Relaxed structures: In5SnSb2AsTe

Biaxial strain was applied to In5SnSb2AsTe in the (001) plane. Positive strain is tensile. Indices refer to the conventional cell of the ordered crystal (P1). The atoms and the rest of the lattice relaxed, so that the only stress is the imposed one.

In5SnSb2AsTe (P1), relaxed in BEEF-vdW (VASP):
10
Lattice="-2.7058 6.0674 -0.0003 -1.342 3.0591 7.4255 5.4161 6.0694 -0.0007" pbc="T T T"
In -2.692 6.069 0.02
Sn 1.343 2.396 0.801
In 1.254 7.641 1.569
Te 2.659 10.217 2.328
In 0.133 3.673 3.044
As 1.336 6.022 3.765
In 1.172 11.54 4.567
Sb -2.713 7.83 5.22
In 0.031 7.115 5.904
Sb 1.328 9.591 6.704

In5SnSb2AsTe (P1), +1% biaxial strain in the (001) plane, relaxed in r2SCAN (VASP):
10
Lattice="-2.6757 5.9984 -0.0007 -1.3508 3.0131 7.199 5.3555 6.0002 -0.0273" pbc="T T T"
In -2.666 6.01 0.021
Sn 1.328 2.355 0.773
In 1.227 7.552 1.501
Te 2.627 10.091 2.232
In 0.125 3.633 2.943
As 1.309 5.944 3.637
In 1.139 11.41 4.402
Sb -2.699 7.728 5.058
In 0.01 7.029 5.723
Sb 1.296 9.471 6.477

In5SnSb2AsTe (P1), +1% biaxial strain in the (001) plane, relaxed in PBEsol (VASP):
10
Lattice="-2.661 5.9641 -0.0001 -1.3442 2.9962 7.1566 5.3232 5.9646 -0.0275" pbc="T T T"
In -2.647 5.967 0.028
Sn 1.318 2.344 0.771
In 1.224 7.517 1.488
Te 2.61 10.029 2.219
In 0.114 3.616 2.927
As 1.299 5.913 3.614
In 1.133 11.339 4.373
Sb -2.684 7.684 5.028
In 0.006 6.99 5.687
Sb 1.29 9.413 6.44

In5SnSb2AsTe (P1), +1% biaxial strain in the (001) plane, relaxed in BEEF-vdW (VASP):
10
Lattice="-2.733 6.1277 0 -1.3797 3.079 7.3594 5.47 6.1295 -0.0272" pbc="T T T"
In -2.723 6.134 0.022
Sn 1.356 2.41 0.786
In 1.259 7.716 1.536
Te 2.681 10.312 2.284
In 0.12 3.709 3.012
As 1.338 6.07 3.719
In 1.167 11.654 4.505
Sb -2.757 7.895 5.173
In 0.011 7.187 5.842
Sb 1.324 9.674 6.623

In5SnSb2AsTe (P1), +2% biaxial strain in the (001) plane, relaxed in r2SCAN (VASP):
10
Lattice="-2.7022 6.0578 -0.0012 -1.39 3.0308 7.1359 5.4085 6.0596 -0.0571" pbc="T T T"
In -2.696 6.072 0.023
Sn 1.34 2.372 0.756
In 1.23 7.625 1.467
Te 2.648 10.184 2.184
In 0.114 3.666 2.913
As 1.31 5.991 3.592
In 1.135 11.521 4.338
Sb -2.744 7.792 5.013
In -0.011 7.097 5.661
Sb 1.289 9.552 6.397

In5SnSb2AsTe (P1), +2% biaxial strain in the (001) plane, relaxed in PBEsol (VASP):
10
Lattice="-2.6874 6.0231 -0.0005 -1.3867 3.0125 7.0915 5.3759 6.0236 -0.0609" pbc="T T T"
In -2.677 6.03 0.029
Sn 1.333 2.359 0.753
In 1.231 7.591 1.454
Te 2.629 10.122 2.169
In 0.098 3.648 2.892
As 1.297 5.958 3.566
In 1.124 11.449 4.308
Sb -2.732 7.746 4.98
In -0.019 7.057 5.623
Sb 1.28 9.492 6.356

In5SnSb2AsTe (P1), +2% biaxial strain in the (001) plane, relaxed in BEEF-vdW (VASP):
10
Lattice="-2.7601 6.1884 -0.0001 -1.4182 3.0983 7.2988 5.5241 6.1901 -0.0555" pbc="T T T"
In -2.754 6.197 0.024
Sn 1.368 2.427 0.771
In 1.262 7.79 1.502
Te 2.702 10.407 2.239
In 0.11 3.744 2.984
As 1.34 6.12 3.675
In 1.163 11.768 4.445
Sb -2.801 7.961 5.13
In -0.008 7.257 5.784
Sb 1.319 9.76 6.546

In5SnSb2AsTe (P1), +3% biaxial strain in the (001) plane, relaxed in r2SCAN (VASP):
10
Lattice="-2.7287 6.1172 -0.0013 -1.4284 3.0494 7.0762 5.4614 6.119 -0.0862" pbc="T T T"
In 0.003 0.019 0.025
Sn 1.354 2.388 0.74
In 1.233 7.697 1.435
Te 2.669 10.279 2.139
In 0.105 3.698 2.884
As 1.312 6.039 3.549
In 1.13 11.632 4.278
Sb -2.789 7.856 4.971
In -0.031 7.165 5.603
Sb 1.282 9.636 6.321

In5SnSb2AsTe (P1), +3% biaxial strain in the (001) plane, relaxed in PBEsol (VASP):
10
Lattice="-2.7137 6.0822 -0.0009 -1.4271 3.0296 7.027 5.4286 6.0827 -0.0927" pbc="T T T"
In -2.707 6.09 0.027
Sn 1.342 2.374 0.735
In 1.23 7.664 1.42
Te 2.65 10.215 2.118
In 0.089 3.681 2.862
As 1.298 6.006 3.52
In 1.12 11.557 4.24
Sb -2.776 7.808 4.932
In -0.039 7.125 5.561
Sb 1.27 9.575 6.275

In5SnSb2AsTe (P1), +3% biaxial strain in the (001) plane, relaxed in BEEF-vdW (VASP):
10
Lattice="-2.7872 6.2491 0.0002 -1.4567 3.1179 7.2403 5.5782 6.2508 -0.084" pbc="T T T"
In -2.785 6.259 0.027
Sn 1.379 2.443 0.754
In 1.265 7.863 1.47
Te 2.723 10.504 2.194
In 0.1 3.778 2.956
As 1.342 6.169 3.633
In 1.16 11.883 4.386
Sb -2.846 8.028 5.09
In -0.026 7.328 5.727
Sb 1.312 9.846 6.472

In5SnSb2AsTe (P1), +3% biaxial strain in the (001) plane, other dimensions held, relaxed in r2SCAN (VASP):
10
Lattice="-2.7287 6.1172 -0.0003 -1.353 3.0842 7.267 5.4615 6.119 -0.0004" pbc="T T T"
In 0 0.02 0.017
Sn 1.36 2.393 0.784
In 1.248 7.701 1.534
Te 2.689 10.297 2.275
In 0.145 3.706 2.979
As 1.352 6.059 3.688
In 1.178 11.65 4.463
Sb -2.735 7.885 5.115
In 0.032 7.187 5.789
Sb 1.343 9.671 6.555

In5SnSb2AsTe (P1), +3% biaxial strain in the (001) plane, other dimensions held, relaxed in PBEsol (VASP):
10
Lattice="-2.7137 6.0822 -0.0002 -1.3447 3.0671 7.2283 5.4286 6.0827 0.0008" pbc="T T T"
In -2.711 6.093 0.021
Sn 1.35 2.38 0.781
In 1.247 7.668 1.527
Te 2.673 10.233 2.264
In 0.133 3.69 2.962
As 1.342 6.026 3.669
In 1.173 11.577 4.438
Sb -2.718 7.839 5.085
In 0.028 7.148 5.757
Sb 1.336 9.612 6.524

In5SnSb2AsTe (P1), +3% biaxial strain in the (001) plane, other dimensions held, relaxed in BEEF-vdW (VASP):
10
Lattice="-2.7872 6.2491 -0.0003 -1.3825 3.1505 7.4253 5.5783 6.2508 -0.0009" pbc="T T T"
In -0.002 0.012 0.017
Sn 1.386 2.448 0.796
In 1.279 7.869 1.568
Te 2.745 10.521 2.325
In 0.141 3.785 3.049
As 1.382 6.188 3.769
In 1.207 11.898 4.562
Sb -2.793 8.054 5.228
In 0.035 7.349 5.907
Sb 1.371 9.879 6.698
